Relaxed structures: NiPS3

In NiPS3, every P atom was replaced by As or Sb. Each began in the structure of NiPS3, and the atoms and the lattice relaxed within its symmetry.

NiAsS3 (C2/m), held on the lattice of NiPS3, relaxed in rev-vdW-DF2 (VASP):
{"group": "C2/m", "cell": {"a": 5.785, "b": 10.023, "c": 6.529, "beta": 107.0}, "sites": [["As", "4i", 0.0692, 0, 0.2062], ["Ni", "4g", 0, 0.3334, 0], ["S", "4i", 0.1765, 0.5, 0.2364], ["S", "8j", 0.2211, 0.2999, 0.7669]]}
